Computed properties of MnPO4 (Cmcm)

The starting structure is that of TiPO4 (Cmcm), with Ti replaced by Mn.

How was it computed?
The geometry is from PBE (VASP, 520 eV cutoff) under symmetry constraints. Single-point runs followed with r2SCAN (VASP). Values from the machine-learned potential SevenNet-0 follow a separate relaxation.

Computing times, on virtual CPUs of a shared server
Method | k-points | One run
PBE (VASP) | 7×7×5 | 3.8 min on 2 CPUs
r2SCAN (VASP) | 7×7×5 | 4.3 min on 8 CPUs
SevenNet-0 | n/a | under 1 s on 1 CPU
One run is the wall time to compute the 12-atom cell from scratch, at fixed geometry with those k-points, plus any analysis of its bands, orbitals and charges, which differs between methods.

A machine-learned potential finds that this structure, once disturbed, distorts and gains at least 10 meV per atom. The density of states is a broadened average over interpolated bands, and can be 20% or more from the value at the Fermi level itself. PBE often misses the gap of magnetic compounds like this one. The formation energy's elemental references include antiferromagnetic fcc Mn and orthorhombic P. Bulk MnPO4 was computed with parallel spins. At its relaxed geometry under PBE, one antiparallel start ends about 15 meV per magnetic atom higher, and no other order was tried.

Where are the atoms?
The crystal is orthorhombic (Cmcm). Its primitive cell in POSCAR format:
MnPO4
1.0
-4.7136 0 0
1.7472 -4.3778 0
0 0 6.5158
O P Mn
8 2 2
Direct
0.2356 0.7644 0.5533
0.7644 0.2356 0.0533
0.7644 0.2356 0.4467
0.2356 0.7644 0.9467
0.7031 0.7811 0.75
0.2969 0.2189 0.25
0.7811 0.7031 0.25
0.2189 0.2969 0.75
0.6552 0.3448 0.25
0.3448 0.6552 0.75
0 0 0.5
0 0 0

What does the calculation predict?
Property | Method and value
Formation energy (eV/atom) | PBE gives −1.990
Spin moment per atom (μB) | PBE gives 0.67, r2SCAN gives 0.67
Volume per atom (Å³) | PBE gives 11.20, SevenNet-0 gives 11.34
Density of states within 0.4 eV of E_F (states/eV per atom) | PBE gives 0.13, r2SCAN gives 0.08

It has no band gap in PBE, and the states at the Fermi level are mainly Mn d and O p.

What is known of its stability?
At 0 K, SevenNet-0 finds it unstable against strain.